Orthorhombic FeSbS4 from first principles

FeSbS4 was modelled from FeTaS4 (Cmmm; itself made from MnO2 by substitution) by replacing Ta by Sb.

Structure relaxed by PBE in the program VASP. Also run on that structure: LDA (GPAW). Relaxed separately: the machine-learned potential MACE-MPA-0.

Computing times, on virtual CPUs of a shared server
Method | k-points | One run
PBE (VASP) | 6×6×6 | not given
LDA (GPAW) | 6×6×6 | 9.9 min on 8 CPUs
MACE-MPA-0 | n/a | under 1 s on 1 CPU
One run is the wall time to compute the 12-atom cell from scratch, at fixed geometry with those k-points, plus any analysis of its bands, orbitals and charges, which differs between methods.

A machine-learned potential finds that this structure, once disturbed, distorts and gains at least 140 meV per atom. The density of states is a broadened average over interpolated bands, and can be 20% or more from the value at the Fermi level itself. The formation energy's elemental references include the S8 molecule. Bulk FeSbS4 was computed with one antiparallel order, which can lower its symmetry. At its relaxed geometry under PBE, the parallel order ends about 35 meV per magnetic atom higher, and no other order was tried. A review of the runs doubts the density of states, as the average over energy may be far from the value at the Fermi level itself, and can even change the other way.

data_FeSbS4
_symmetry_space_group_name_H-M 'Cmmm'
_symmetry_Int_Tables_number 65
_cell_length_a 8.015
_cell_length_b 8.341
_cell_length_c 3.675
_cell_angle_alpha 90
_cell_angle_beta 90
_cell_angle_gamma 90
loop_
_atom_site_label
_atom_site_fract_x
_atom_site_fract_y
_atom_site_fract_z
S1 0.3311 0 0
S2 0 0.2143 0.5
Fe1 0 0.5 0.5
Sb1 0 0 0

Formation energy (eV/atom): PBE gives −0.021, MACE-MPA-0 gives −0.062
Volume per atom (Å³): PBE gives 20.47, MACE-MPA-0 gives 20.40
Density of states within 0.4 eV of E_F (states/eV per atom): PBE gives 0.66, LDA gives 0.77

It has no band gap in PBE, and the states at the Fermi level are mainly Fe d and S p.

At 0 K, MACE-MPA-0 finds it unstable, with imaginary vibration at the zone centre (down to 56i cm⁻¹).